Relaxed structures: ZrWTi2C4

Biaxial strain was applied to ZrWTi2C4 in the (0001) plane. Positive strain is tensile. The atoms and the rest of the lattice relaxed, so that the only stress is the imposed one.

ZrWTi2C4 (R-3m), relaxed in r2SCAN (VASP):
{"group": "R-3m", "cell": {"a": 3.132, "c": 30.737}, "sites": [["C", "6c", 0, 0, 0.1207], ["C", "6c", 0, 0, 0.3733], ["Ti", "6c", 0, 0, 0.2525], ["W", "3a", 0, 0, 0], ["Zr", "3b", 0, 0, 0.5]]}

ZrWTi2C4 (R-3m), -3% biaxial strain in the (0001) plane, relaxed in PBEsol (VASP):
{"group": "R-3m", "cell": {"a": 3.017, "c": 31.169}, "sites": [["C", "6c", 0, 0, 0.1203], ["C", "6c", 0, 0, 0.3738], ["Ti", "6c", 0, 0, 0.2519], ["W", "3a", 0, 0, 0], ["Zr", "3b", 0, 0, 0.5]]}

ZrWTi2C4 (R-3m), -3% biaxial strain in the (0001) plane, relaxed in r2SCAN (VASP):
{"group": "R-3m", "cell": {"a": 3.038, "c": 31.337}, "sites": [["C", "6c", 0, 0, 0.1204], ["C", "6c", 0, 0, 0.3735], ["Ti", "6c", 0, 0, 0.2519], ["W", "3a", 0, 0, 0], ["Zr", "3b", 0, 0, 0.5]]}

ZrWTi2C4 (R-3m), -1.5% biaxial strain in the (0001) plane, relaxed in PBEsol (VASP):
{"group": "R-3m", "cell": {"a": 3.063, "c": 30.843}, "sites": [["C", "6c", 0, 0, 0.1204], ["C", "6c", 0, 0, 0.3736], ["Ti", "6c", 0, 0, 0.2521], ["W", "3a", 0, 0, 0], ["Zr", "3b", 0, 0, 0.5]]}

ZrWTi2C4 (R-3m), -1.5% biaxial strain in the (0001) plane, relaxed in r2SCAN (VASP):
{"group": "R-3m", "cell": {"a": 3.085, "c": 31.027}, "sites": [["C", "6c", 0, 0, 0.1205], ["C", "6c", 0, 0, 0.3734], ["Ti", "6c", 0, 0, 0.2522], ["W", "3a", 0, 0, 0], ["Zr", "3b", 0, 0, 0.5]]}

ZrWTi2C4 (R-3m), +1.5% biaxial strain in the (0001) plane, relaxed in PBEsol (VASP):
{"group": "R-3m", "cell": {"a": 3.157, "c": 30.239}, "sites": [["C", "6c", 0, 0, 0.1207], ["C", "6c", 0, 0, 0.3734], ["Ti", "6c", 0, 0, 0.2525], ["W", "3a", 0, 0, 0], ["Zr", "3b", 0, 0, 0.5]]}

ZrWTi2C4 (R-3m), +1.5% biaxial strain in the (0001) plane, relaxed in r2SCAN (VASP):
{"group": "R-3m", "cell": {"a": 3.179, "c": 30.463}, "sites": [["C", "6c", 0, 0, 0.1208], ["C", "6c", 0, 0, 0.3732], ["Ti", "6c", 0, 0, 0.2527], ["W", "3a", 0, 0, 0], ["Zr", "3b", 0, 0, 0.5]]}

ZrWTi2C4 (R-3m), +3% biaxial strain in the (0001) plane, relaxed in PBEsol (VASP):
{"group": "R-3m", "cell": {"a": 3.203, "c": 29.951}, "sites": [["C", "6c", 0, 0, 0.1208], ["C", "6c", 0, 0, 0.3733], ["Ti", "6c", 0, 0, 0.2528], ["W", "3a", 0, 0, 0], ["Zr", "3b", 0, 0, 0.5]]}

ZrWTi2C4 (R-3m), +3% biaxial strain in the (0001) plane, relaxed in r2SCAN (VASP):
{"group": "R-3m", "cell": {"a": 3.226, "c": 30.199}, "sites": [["C", "6c", 0, 0, 0.1209], ["C", "6c", 0, 0, 0.3731], ["Ti", "6c", 0, 0, 0.253], ["W", "3a", 0, 0, 0], ["Zr", "3b", 0, 0, 0.5]]}

ZrWTi2C4 (R-3m), +3% biaxial strain in the (0001) plane, other dimensions held, relaxed in PBEsol (VASP):
{"group": "R-3m", "cell": {"a": 3.203, "c": 30.534}, "sites": [["C", "6c", 0, 0, 0.1208], ["C", "6c", 0, 0, 0.3731], ["Ti", "6c", 0, 0, 0.2526], ["W", "3a", 0, 0, 0], ["Zr", "3b", 0, 0, 0.5]]}

ZrWTi2C4 (R-3m), +3% biaxial strain in the (0001) plane, other dimensions held, relaxed in r2SCAN (VASP):
{"group": "R-3m", "cell": {"a": 3.226, "c": 30.737}, "sites": [["C", "6c", 0, 0, 0.1209], ["C", "6c", 0, 0, 0.3729], ["Ti", "6c", 0, 0, 0.2528], ["W", "3a", 0, 0, 0], ["Zr", "3b", 0, 0, 0.5]]}
